Relaxed structures: Cs2LiVS4

Films of Cs2LiVS4 with (100) faces were cut to different thicknesses. Each has the bulk's composition, and bare surfaces. The in-plane lattice was held at the bulk's, and all atoms relaxed.

Cs2LiVS4 (Fddd), relaxed in PBEsol (GPAW):
{"group": "Fddd", "origin": 2, "cell": {"a": 5.829, "b": 13.642, "c": 24.024}, "sites": [["Cs", "16g", 0.125, 0.125, 0.3028], ["Li", "8b", 0.125, 0.125, 0.625], ["S", "32h", 0.0902, 0.2843, 0.4262], ["V", "8a", 0.125, 0.125, 0.125]]}

The (100) surface of Cs2LiVS4 (Fddd), 4.4 Å film, relaxed in PBEsol (GPAW):
24
Lattice="13.6418 0 0 -6.8209 12.0127 0 0 0 16.2946" pbc="T T F"
S 2.988 5.058 6.08
S 3.832 6.955 6.08
Cs 6.502 4.737 6.575
Cs 0.319 7.275 6.575
V 6.821 0 6.732
Li 0 0 6.834
S -2.122 4.75 6.959
S 8.943 7.262 6.959
S 5.589 1.211 7.908
S 1.232 10.802 7.908
Cs 10.231 1.952 8.147
V -3.41 6.006 8.147
Li 3.41 6.006 8.147
Cs -3.41 10.061 8.147
S 1.232 1.211 8.386
S 5.589 10.802 8.386
S 8.943 4.75 9.336
S -2.122 7.262 9.336
Li 6.821 0 9.46
V 0 0 9.563
Cs 0.319 4.737 9.72
Cs 6.502 7.275 9.72
S 3.832 5.058 10.215
S 2.988 6.955 10.215

The (100) surface of Cs2LiVS4 (Fddd), 5.8 Å film, relaxed in PBEsol (GPAW):
32
Lattice="13.6418 0 0 -6.8209 12.0127 0 0 0 17.7457" pbc="T T F"
V 6.821 0 5.284
S 5.364 0.908 6.446
S 1.457 11.105 6.446
Li 0 0 6.85
S -2.244 4.702 6.925
S 9.065 7.311 6.925
Cs 6.22 4.501 7.06
Cs 0.601 7.512 7.06
S 2.922 5.062 7.54
S 3.899 6.95 7.54
V -3.41 6.006 8.116
Li 6.821 0 8.155
S 1.342 1.133 8.316
Cs 10.115 1.836 8.288
Cs -3.294 10.177 8.288
S 5.479 10.88 8.316
S 8.889 4.873 9.43
S -2.068 7.139 9.43
Cs 0.117 4.171 9.457
Cs 6.704 7.842 9.457
V 0 0 9.63
Li 3.41 6.006 9.591
S 7.309 0.944 10.206
S -0.488 11.069 10.206
Cs 4.011 1.506 10.686
Cs 2.81 10.507 10.686
S 12.475 1.305 10.821
S -5.654 10.708 10.821
Li -3.41 6.006 10.896
S 4.867 5.099 11.3
S 1.954 6.914 11.3
V 3.41 6.006 12.461

The (100) surface of Cs2LiVS4 (Fddd), 7.3 Å film, relaxed in PBEsol (GPAW):
40
Lattice="13.6418 0 0 -6.8209 12.0127 0 0 0 19.1969" pbc="T T F"
S 2.936 5.08 6.274
S 3.885 6.932 6.274
V 6.821 0 6.707
Cs 6.392 4.718 6.674
Cs 0.429 7.295 6.674
Li 0 0 6.8
S -2.316 4.614 6.795
S 9.136 7.399 6.795
S 5.64 1.263 7.865
S 1.181 10.75 7.865
V -3.41 6.006 7.966
S 1.241 1.206 8.317
S 5.58 10.806 8.317
Cs 9.983 1.903 8.377
Li 3.41 6.006 8.372
Cs -3.162 10.109 8.377
S 8.825 4.932 9.24
S -2.004 7.081 9.24
V 0 0 9.598
Li 6.821 0 9.598
Cs 0 4.256 9.598
Cs 6.821 7.756 9.598
S 4.817 4.932 9.957
S 2.004 7.081 9.957
Cs 3.659 1.903 10.82
Li -3.41 6.006 10.825
Cs 3.162 10.109 10.82
S 12.401 1.206 10.88
S -5.58 10.806 10.88
V 3.41 6.006 11.231
S 8.002 1.263 11.332
S -1.181 10.75 11.332
Li 0 0 12.397
S 2.316 4.614 12.402
S 4.505 7.399 12.402
V 6.821 0 12.49
Cs 7.25 4.718 12.523
Cs -0.429 7.295 12.523
S 10.706 5.08 12.923
S -3.885 6.932 12.923
